Relaxed structures: FeCo2Ge

In FeCo2Ge, one Ge atom in 8 was replaced by Ag, Cd or Pt. All runs used one cell of 32 atoms, in which the atoms and the lattice relaxed.

Ag substituting for Ge in FeCo2Ge (Fm-3m), 1 in 8, spin-polarized, relaxed in r2SCAN:
{"group": "Fm-3m", "cell": {"a": 11.415}, "sites": [["Ag", "4b", 0, 0, 0.5], ["Co", "32f", 0.1239, 0.1239, 0.1239], ["Co", "32f", 0.1295, 0.1295, 0.3705], ["Fe", "8c", 0.25, 0.25, 0.25], ["Fe", "24e", 0, 0, 0.2526], ["Ge", "4a", 0, 0, 0], ["Ge", "24d", 0, 0.25, 0.25]]}

Ag substituting for Ge in FeCo2Ge (Fm-3m), 1 in 8, spin-polarized, relaxed in PBEsol:
{"group": "Fm-3m", "cell": {"a": 11.338}, "sites": [["Ag", "4b", 0, 0, 0.5], ["Co", "32f", 0.1237, 0.1237, 0.1237], ["Co", "32f", 0.1296, 0.1296, 0.3704], ["Fe", "8c", 0.25, 0.25, 0.25], ["Fe", "24e", 0, 0, 0.2536], ["Ge", "4a", 0, 0, 0], ["Ge", "24d", 0, 0.25, 0.25]]}

Ag substituting for Ge in FeCo2Ge (Fm-3m), 1 in 8, spin-polarized, relaxed in r2SCAN+rVV10:
{"group": "Fm-3m", "cell": {"a": 11.379}, "sites": [["Ag", "4b", 0, 0, 0.5], ["Co", "32f", 0.1239, 0.1239, 0.1239], ["Co", "32f", 0.1294, 0.1294, 0.3706], ["Fe", "8c", 0.25, 0.25, 0.25], ["Fe", "24e", 0, 0, 0.2526], ["Ge", "4a", 0, 0, 0], ["Ge", "24d", 0, 0.25, 0.25]]}

Cd substituting for Ge in FeCo2Ge (Fm-3m), 1 in 8, spin-polarized, relaxed in r2SCAN:
{"group": "Fm-3m", "cell": {"a": 11.442}, "sites": [["Cd", "4b", 0, 0, 0.5], ["Co", "32f", 0.1241, 0.1241, 0.1241], ["Co", "32f", 0.1295, 0.1295, 0.3705], ["Fe", "8c", 0.25, 0.25, 0.25], ["Fe", "24e", 0, 0, 0.2507], ["Ge", "4a", 0, 0, 0], ["Ge", "24d", 0, 0.25, 0.25]]}

Cd substituting for Ge in FeCo2Ge (Fm-3m), 1 in 8, spin-polarized, relaxed in PBEsol:
{"group": "Fm-3m", "cell": {"a": 11.358}, "sites": [["Cd", "4b", 0, 0, 0.5], ["Co", "32f", 0.124, 0.124, 0.124], ["Co", "32f", 0.1297, 0.1297, 0.3703], ["Fe", "8c", 0.25, 0.25, 0.25], ["Fe", "24e", 0, 0, 0.2512], ["Ge", "4a", 0, 0, 0], ["Ge", "24d", 0, 0.25, 0.25]]}

Cd substituting for Ge in FeCo2Ge (Fm-3m), 1 in 8, spin-polarized, relaxed in r2SCAN+rVV10:
{"group": "Fm-3m", "cell": {"a": 11.405}, "sites": [["Cd", "4b", 0, 0, 0.5], ["Co", "32f", 0.1241, 0.1241, 0.1241], ["Co", "32f", 0.1294, 0.1294, 0.3706], ["Fe", "8c", 0.25, 0.25, 0.25], ["Fe", "24e", 0, 0, 0.2507], ["Ge", "4a", 0, 0, 0], ["Ge", "24d", 0, 0.25, 0.25]]}

Pt substituting for Ge in FeCo2Ge (Fm-3m), 1 in 8, spin-polarized, relaxed in r2SCAN:
{"group": "Fm-3m", "cell": {"a": 11.425}, "sites": [["Co", "32f", 0.1243, 0.1243, 0.1243], ["Co", "32f", 0.1285, 0.1285, 0.3715], ["Fe", "8c", 0.25, 0.25, 0.25], ["Fe", "24e", 0, 0, 0.2532], ["Ge", "4a", 0, 0, 0], ["Ge", "24d", 0, 0.25, 0.25], ["Pt", "4b", 0, 0, 0.5]]}

Pt substituting for Ge in FeCo2Ge (Fm-3m), 1 in 8, spin-polarized, relaxed in PBEsol:
{"group": "Fm-3m", "cell": {"a": 11.321}, "sites": [["Co", "32f", 0.1235, 0.1235, 0.1235], ["Co", "32f", 0.13, 0.13, 0.37], ["Fe", "8c", 0.25, 0.25, 0.25], ["Fe", "24e", 0, 0, 0.2567], ["Ge", "4a", 0, 0, 0], ["Ge", "24d", 0, 0.25, 0.25], ["Pt", "4b", 0, 0, 0.5]]}

Pt substituting for Ge in FeCo2Ge (Fm-3m), 1 in 8, spin-polarized, relaxed in r2SCAN+rVV10:
{"group": "Fm-3m", "cell": {"a": 11.382}, "sites": [["Co", "32f", 0.1242, 0.1242, 0.1242], ["Co", "32f", 0.1288, 0.1288, 0.3712], ["Fe", "8c", 0.25, 0.25, 0.25], ["Fe", "24e", 0, 0, 0.2537], ["Ge", "4a", 0, 0, 0], ["Ge", "24d", 0, 0.25, 0.25], ["Pt", "4b", 0, 0, 0.5]]}
